Computed properties of Hf2MoC2N (Imm2)

This crystal was built from Hf2NbC2N (Imm2; itself made from HfC by substitution) by replacing Nb by Mo.

r2SCAN: meta-GGA DFT (our DFT code), gave the structure
HSE06: hybrid DFT (our DFT code), relaxed for itself
PBEsol: plane-wave DFT (our DFT code), relaxed for itself
PET-MAD-S 1.6: machine-learned potential, relaxed for itself

Computing times, on virtual CPUs of a shared AMD EPYC server
Method | k-points | One run
r2SCAN (our DFT code) | 13×13×13 | 2.8 min on 1 CPU
r2SCAN (VASP) | 13×13×13 | not given
PBEsol (our DFT code) | 13×13×13 | 2 min on 1 CPU
MS-PBEl (VASP) | 13×13×13 | not given
r2SCAN+SOC (our DFT code) | 13×13×13 | 2.6 min on 4 CPUs
HSE06 (our DFT code) | 11×11×11 | 61 s on 12 CPUs
PET-MAD-S 1.6 | n/a | under 1 s on 1 CPU
PBEsol+DMFT (w2dynamics) | 12×12×12 | not given
One run is the wall time to compute the 6-atom cell from scratch, at fixed geometry with those k-points, plus any analysis of its bands, orbitals and charges, which differs between methods. DMFT's k-points and times are for primitive cells, which can have fewer atoms, and one run covers its bands and all the iterations of its loop.

The formation energy's elemental references include diamond-cubic C. HSE06 tends to make a metal's bands too wide and its moments too large, so a GGA is often nearer to measurement. The density of states is a broadened average over interpolated bands, and can be 20% or more from the value at the Fermi level itself.

The crystal is orthorhombic (Imm2). Its primitive cell in JSON:
{"lattice_angstrom": [[-3.2067, 0.0, 0.0], [0.0, 4.464, 0.0], [1.6034, -2.232, -4.8433]], "species": ["C", "C", "N", "Mo", "Hf", "Hf"], "fractional": [[0.0003, 0.5003, 0.0005], [0.3344, 0.8344, 0.6688], [0.6716, 0.1716, 0.3433], [0.9865, 0.9865, 0.9729], [0.3379, 0.3379, 0.6759], [0.6693, 0.6693, 0.3386]]}

Formation energy (eV/atom): r2SCAN gives −0.998, HSE06 gives −0.894, PBEsol gives −0.937, PET-MAD-S 1.6 gives −1.012
Volume per atom (Å³): r2SCAN gives 11.56, HSE06 gives 11.44, PBEsol gives 11.31, PET-MAD-S 1.6 gives 11.50
Bulk modulus (GPa): PET-MAD-S 1.6 gives 254
Density of states at E_F (states/eV per atom): r2SCAN gives 0.35, HSE06 gives 0.28, PBEsol gives 0.36

It has no band gap in r2SCAN. It has none in HSE06 either. Dynamical mean-field theory (PBEsol+DMFT in w2dynamics; U = 3.7 eV and J = 0.53 eV on Mo d; a static U of 6 eV on N p) describes the paramagnet at 600 K. Such results depend on U and J, and some true Mott insulators stay metals. The paramagnet is a Fermi liquid. It has a mass enhancement of 1.1 and no large unscreened d moment.

At 0 K, PET-MAD-S 1.6 finds it unstable, with imaginary vibration in a supercell of 24 atoms (down to 167i cm⁻¹).